Relaxed structures: ScSbSe2Te

One point defect at a time was put into ScSbSe2Te: Sc vacancy (next to 3 Se and 3 Te); Sc vacancy (next to 6 Se). The perfect cell has 30 atoms. Its lattice was held, and the atoms relaxed.

ScSbSe2Te (P1), relaxed in r2SCAN+D3(BJ):
30
Lattice="0.793 -3.9979 -6.9595 9.8928 1.9989 0.0346 -0.793 -7.9958 6.9595" pbc="T T T"
Se 0.893 -3.998 -6.927
Sb 8.655 -2 -4.806
Te 4.038 -3.995 -4.357
Se 0.488 -5.997 -3.485
Se 0.488 -1.999 -3.485
Se 7.166 -6 -2.533
Se 7.166 -2.002 -2.533
Sb 2.384 -7.995 -2.082
Sb 2.384 -3.997 -2.082
Sc 8.462 -7.996 -1.355
Sc 8.462 -3.998 -1.355
Sc 8.462 0 -1.355
Te 3.754 -9.994 -0.55
Te 3.754 -5.997 -0.55
Te 3.754 -1.999 -0.55
Se 0.1 -7.996 0.033
Se 0.1 -3.998 0.033
Se 6.681 -7.996 0.671
Se 6.681 -3.998 0.671
Se 6.681 -0.001 0.671
Sc 1.53 -9.993 1.413
Sc 1.53 -5.996 1.413
Sc 1.53 -1.998 1.413
Sb 7.862 -5.998 2.153
Sb 7.862 -2 2.153
Te 3.245 -7.992 2.602
Te 3.245 -3.995 2.602
Se -0.305 -5.997 3.474
Se 6.373 -6 4.426
Sb 1.591 -7.995 4.877

A neutral Sc vacancy (next to 3 Se and 3 Te) in ScSbSe2Te (P1), 30-atom cell, relaxed in r2SCAN+D3(BJ):
29
Lattice="0.793 -3.9979 -6.9595 9.8928 1.9989 0.0346 -0.793 -7.9958 6.9595" pbc="T T T"
Sb 8.734 -1.956 -4.759
Te 4.224 -4.714 -4.359
Se 0.514 -6.056 -3.541
Se 0.408 -1.985 -3.438
Se 7.142 -2.015 -2.605
Se 7.175 -6.057 -2.549
Sb 2.376 -4.054 -2.362
Sb 2.408 -8.091 -1.852
Sc 8.428 -4.027 -1.393
Sc 8.462 0.013 -1.406
Sc 8.546 -7.983 -1.3
Te 3.733 -2.082 -0.701
Te 3.63 -5.906 -0.532
Te 3.752 -9.979 -0.258
Se 0.079 -4.015 -0.092
Se 0.048 -7.876 -0.018
Se 0.102 -0.128 -0.046
Se 6.649 -4.002 0.642
Se 6.732 -7.954 0.699
Se 6.636 -0.031 0.668
Sc 1.389 -2.046 1.212
Sc 1.286 -5.953 1.303
Sb 7.755 -1.992 2.082
Sb 7.929 -6.028 2.233
Te 3.365 -4.132 2.75
Te 3.409 -7.127 2.757
Se -0.284 -5.967 3.524
Se 6.405 -5.935 4.465
Sb 1.645 -7.85 5.014

A neutral Sc vacancy (next to 3 Se and 3 Te) in ScSbSe2Te (P1), 30-atom cell, relaxed in rVV10:
29
Lattice="0.8087 -4.0688 -7.081 9.9037 2.0344 0.0142 -0.8087 -8.1375 7.081" pbc="T T T"
Sb 8.717 -2 -4.86
Te 4.282 -4.791 -4.464
Se 0.525 -6.18 -3.597
Se 0.409 -2.001 -3.481
Se 7.149 -6.169 -2.573
Se 7.107 -2.048 -2.636
Sb 2.429 -4.109 -2.385
Sb 2.465 -8.227 -1.883
Sc 8.456 0.025 -1.459
Sc 8.415 -4.098 -1.436
Sc 8.543 -8.13 -1.338
Te 3.82 -2.117 -0.704
Te 3.713 -6.007 -0.531
Te 3.866 -10.169 -0.256
Se 0.079 -4.086 -0.085
Se 0.047 -8.001 -0.015
Se 0.101 -0.137 -0.043
Se 6.588 -4.073 0.604
Se 6.585 -0.005 0.64
Se 6.682 -8.12 0.662
Sc 1.375 -2.078 1.236
Sc 1.295 -6.06 1.33
Sb 7.717 -2.031 2.101
Sb 7.885 -6.136 2.257
Te 3.437 -7.328 2.751
Te 3.382 -4.15 2.768
Se -0.3 -6.074 3.572
Se 6.349 -6.035 4.559
Sb 1.703 -8.005 5.078

A neutral Sc vacancy (next to 6 Se) in ScSbSe2Te (P1), 30-atom cell, relaxed in r2SCAN+D3(BJ):
29
Lattice="0.793 -3.9979 -6.9595 9.8928 1.9989 0.0346 -0.793 -7.9958 6.9595" pbc="T T T"
Sb 8.613 -1.996 -4.591
Te 4.08 -4.001 -4.367
Se 0.66 -5.961 -3.49
Se 0.55 -2.02 -3.441
Se 7.147 -6.073 -2.562
Se 7.094 -1.86 -2.578
Sb 2.289 -4.036 -2.155
Sb 2.327 -7.986 -2.14
Sc 8.505 -7.93 -1.364
Sc 8.483 -0.054 -1.34
Te 3.75 -9.979 -0.563
Te 3.707 -5.982 -0.566
Te 3.789 -2.029 -0.577
Se 0.199 -8.086 0.03
Se 0.235 -3.907 -0.023
Se 0.159 0.003 0.001
Se 6.705 -7.966 0.696
Se 6.536 -4.003 0.847
Se 6.678 -0.034 0.754
Sc 1.431 -5.993 1.314
Sc 1.519 -1.983 1.346
Sc 1.499 -10.017 1.365
Sb 7.768 -5.931 2.118
Sb 7.71 -2.077 2.25
Te 3.261 -7.98 2.557
Te 3.249 -4.052 2.598
Se -0.238 -5.981 3.501
Se 6.432 -5.994 4.446
Sb 1.651 -8.016 4.858

A neutral Sc vacancy (next to 6 Se) in ScSbSe2Te (P1), 30-atom cell, relaxed in rVV10:
29
Lattice="0.8087 -4.0688 -7.081 9.9037 2.0344 0.0142 -0.8087 -8.1375 7.081" pbc="T T T"
Sb 8.599 -2.044 -4.694
Te 4.158 -4.058 -4.472
Se 0.68 -6.073 -3.589
Se 0.543 -2.043 -3.518
Se 7.081 -6.207 -2.588
Se 7.064 -1.907 -2.607
Sb 2.408 -8.12 -2.177
Sb 2.366 -4.102 -2.206
Sc 8.498 -8.082 -1.414
Sc 8.482 -0.071 -1.384
Te 3.773 -6.078 -0.553
Te 3.859 -2.049 -0.566
Te 3.812 -10.146 -0.544
Se 0.199 -8.231 0.038
Se 0.225 -3.964 0.013
Se 0.169 0.01 0.014
Se 6.655 -8.134 0.642
Se 6.629 -0.033 0.712
Se 6.438 -4.085 0.817
Sc 1.43 -6.087 1.328
Sc 1.506 -10.185 1.398
Sc 1.532 -2.006 1.365
Sb 7.723 -6.057 2.127
Sb 7.652 -2.122 2.281
Te 3.31 -8.108 2.589
Te 3.315 -4.113 2.62
Se -0.261 -6.083 3.543
Se 6.384 -6.115 4.536
Sb 1.69 -8.149 4.946
